Relaxed structures: C2H14F4O5SZr

In C2H14F4O5SZr, every S atom was replaced by Se or Te. Each began in the structure of C2H14F4O5SZr, and the atoms and the lattice relaxed within its symmetry.

C2H14F4O5SZr (P-1), relaxed in rVV10:
{"group": "P-1", "cell": {"a": 7.227, "b": 8.256, "c": 9.251, "alpha": 97.72, "beta": 97.75, "gamma": 108.77}, "sites": [["C", "2i", 0.2842, 0.1855, 0.7851], ["C", "2i", 0.3113, 0.6796, 0.1628], ["F", "2i", 0.1625, 0.0312, 0.3919], ["F", "2i", 0.1916, 0.9894, 0.0779], ["F", "2i", 0.2803, 0.3832, 0.4028], ["F", "2i", 0.4849, 0.3485, 0.1471], ["H", "2i", 0.004, 0.6813, 0.8149], ["H", "2i", 0.0322, 0.8553, 0.9362], ["H", "2i", 0.055, 0.2979, 0.4712], ["H", "2i", 0.0559, 0.4459, 0.6956], ["H", "2i", 0.0787, 0.8404, 0.4471], ["H", "2i", 0.1502, 0.0731, 0.7789], ["H", "2i", 0.1679, 0.6906, 0.1209], ["H", "2i", 0.2538, 0.5773, 0.8019], ["H", "2i", 0.281, 0.7248, 0.5433], ["H", "2i", 0.2821, 0.2989, 0.8608], ["H", "2i", 0.3008, 0.2132, 0.6739], ["H", "2i", 0.3286, 0.5653, 0.0989], ["H", "2i", 0.3294, 0.6749, 0.2814], ["H", "2i", 0.3745, 0.5781, 0.4988], ["O", "2i", 0.0506, 0.7213, 0.4691], ["O", "2i", 0.0534, 0.2249, 0.1555], ["O", "2i", 0.1075, 0.5344, 0.7887], ["O", "2i", 0.4083, 0.6994, 0.5533], ["O", "2i", 0.4853, 0.9785, 0.7361], ["S", "2i", 0.4936, 0.1306, 0.8621], ["Zr", "2i", 0.3238, 0.1805, 0.2643]]}

C2H14F4O5SeZr (P-1), relaxed in HSE06+D3(BJ):
{"group": "P-1", "cell": {"a": 7.229, "b": 8.31, "c": 9.416, "alpha": 99.62, "beta": 98.53, "gamma": 108.47}, "sites": [["C", "2i", 0.2862, 0.1978, 0.7829], ["C", "2i", 0.2898, 0.6659, 0.1583], ["F", "2i", 0.1613, 0.027, 0.3872], ["F", "2i", 0.1927, 0.9875, 0.0809], ["F", "2i", 0.2773, 0.3749, 0.4085], ["F", "2i", 0.4765, 0.3394, 0.1596], ["H", "2i", 0.0077, 0.6953, 0.8069], ["H", "2i", 0.0331, 0.8631, 0.9312], ["H", "2i", 0.0481, 0.2897, 0.4754], ["H", "2i", 0.0594, 0.4549, 0.6925], ["H", "2i", 0.0823, 0.8403, 0.445], ["H", "2i", 0.1465, 0.6743, 0.1151], ["H", "2i", 0.15, 0.0895, 0.7741], ["H", "2i", 0.2597, 0.5906, 0.7905], ["H", "2i", 0.2854, 0.7243, 0.538], ["H", "2i", 0.2875, 0.3155, 0.8543], ["H", "2i", 0.3059, 0.5483, 0.0999], ["H", "2i", 0.3081, 0.2175, 0.6746], ["H", "2i", 0.314, 0.674, 0.2762], ["H", "2i", 0.3721, 0.5749, 0.4951], ["O", "2i", 0.0495, 0.2139, 0.1622], ["O", "2i", 0.0537, 0.7249, 0.4665], ["O", "2i", 0.1158, 0.5508, 0.7797], ["O", "2i", 0.4091, 0.6971, 0.5467], ["O", "2i", 0.4897, 0.9748, 0.7316], ["Se", "2i", 0.4957, 0.8605, 0.1275], ["Zr", "2i", 0.3224, 0.1757, 0.2715]]}

C2H14F4O5TeZr (P-1), relaxed in HSE06+D3(BJ):
{"group": "P-1", "cell": {"a": 7.244, "b": 8.439, "c": 9.695, "alpha": 101.74, "beta": 99.22, "gamma": 108.22}, "sites": [["C", "2i", 0.2549, 0.6434, 0.1525], ["C", "2i", 0.2897, 0.2223, 0.7775], ["F", "2i", 0.16, 0.0203, 0.3901], ["F", "2i", 0.1858, 0.9782, 0.0862], ["F", "2i", 0.2685, 0.3668, 0.4182], ["F", "2i", 0.459, 0.3326, 0.1749], ["H", "2i", 0.0234, 0.7159, 0.7945], ["H", "2i", 0.04, 0.8753, 0.9237], ["H", "2i", 0.0439, 0.2899, 0.4816], ["H", "2i", 0.0655, 0.4658, 0.6913], ["H", "2i", 0.0839, 0.8366, 0.443], ["H", "2i", 0.1112, 0.6488, 0.1065], ["H", "2i", 0.1474, 0.1201, 0.7636], ["H", "2i", 0.2679, 0.5209, 0.1026], ["H", "2i", 0.274, 0.6053, 0.7744], ["H", "2i", 0.2817, 0.6651, 0.2695], ["H", "2i", 0.2893, 0.7237, 0.531], ["H", "2i", 0.2945, 0.3448, 0.8436], ["H", "2i", 0.319, 0.2342, 0.6729], ["H", "2i", 0.3702, 0.5712, 0.4906], ["O", "2i", 0.0315, 0.1921, 0.1757], ["O", "2i", 0.0564, 0.7232, 0.4621], ["O", "2i", 0.1323, 0.5708, 0.7712], ["O", "2i", 0.412, 0.6956, 0.5374], ["O", "2i", 0.4945, 0.9735, 0.7277], ["Te", "2i", 0.4822, 0.8442, 0.1159], ["Zr", "2i", 0.316, 0.1683, 0.2818]]}
